Relaxed structures: Fe3GaSi2

The amount of Co in Fe3GaSi2 was varied, by putting it in place of one Fe atom in cells of 36, 18 and 12 atoms. In each cell the atoms and the lattice relaxed.

Fe3GaSi2 (P6/mmm), spin-polarized, relaxed in optB86b-vdW (VASP):
{"group": "P6/mmm", "cell": {"a": 4.925, "c": 3.803}, "sites": [["Fe", "3f", 0, 0.5, 0], ["Ga", "1a", 0, 0, 0], ["Si", "2d", "1/3", "2/3", 0.5]]}

Co substituting for Fe in Fe3GaSi2 (P6/mmm), 5.56% Co, spin-polarized, relaxed in PBEsol (our DFT code):
{"group": "C2/m", "cell": {"a": 14.659, "b": 8.486, "c": 8.981, "beta": 122.96}, "sites": [["Co", "2a", 0, 0, 0], ["Fe", "2d", 0, 0.5, 0.5], ["Fe", "4e", 0.25, 0.25, 0], ["Fe", "4f", 0.25, 0.25, 0.5], ["Fe", "4i", 0.1663, 0, 0.4984], ["Fe", "4i", 0.1676, 0.5, 0.0003], ["Fe", "8j", 0.0831, 0.2496, 0.4987], ["Fe", "8j", 0.0834, 0.2535, 0.9996], ["Ga", "2b", 0, 0.5, 0], ["Ga", "2c", 0, 0, 0.5], ["Ga", "4i", 0.1645, 0, 0.9997], ["Ga", "4i", 0.1662, 0.5, 0.4991], ["Si", "8j", 0.0828, 0.1657, 0.247], ["Si", "8j", 0.0838, 0.3329, 0.7495], ["Si", "8j", 0.2497, 0.1674, 0.7495]]}

Co substituting for Fe in Fe3GaSi2 (P6/mmm), 11.1% Co, spin-polarized, relaxed in PBEsol (our DFT code):
{"group": "C2/m", "cell": {"a": 8.959, "b": 8.503, "c": 6.159, "beta": 94.54}, "sites": [["Co", "2a", 0, 0, 0], ["Fe", "4f", 0.25, 0.25, 0.5], ["Fe", "4i", 0.1686, 0.5, 0.3347], ["Fe", "8j", 0.0849, 0.2539, 0.1664], ["Ga", "2b", 0, 0.5, 0], ["Ga", "4i", 0.1652, 0, 0.328], ["Si", "4h", 0, 0.3318, 0.5], ["Si", "8j", 0.1632, 0.1661, 0.8335]]}

Co substituting for Fe in Fe3GaSi2 (P6/mmm), 16.7% Co, spin-polarized, relaxed in PBEsol (our DFT code):
12
Lattice="4.8765 0 0 -2.4383 4.2628 0 0 0 7.486" pbc="T T T"
Ga 0 0 0
Co 2.438 0 0
Fe -1.219 2.131 0
Fe 1.219 2.131 0
Si 2.438 1.413 1.853
Si 0 2.85 1.853
Ga 0 0 3.743
Fe 2.438 0 3.743
Fe -1.219 2.131 3.743
Fe 1.219 2.131 3.743
Si 2.438 1.413 5.633
Si 0 2.85 5.633

Co substituting for Fe in Fe3GaSi2 (P6/mmm), 16.7% Co, spin-polarized, relaxed in optB86b-vdW (VASP):
12
Lattice="4.9106 0 0 -2.4553 4.2955 0 0 0 7.5267" pbc="T T T"
Ga 0 0 0
Co 2.455 0 0
Fe -1.228 2.148 0
Fe 1.228 2.148 0
Si 2.455 1.423 1.861
Si 0 2.873 1.861
Ga 0 0 3.763
Fe 2.455 0 3.763
Fe -1.228 2.148 3.763
Fe 1.228 2.148 3.763
Si 2.455 1.423 5.666
Si 0 2.873 5.666
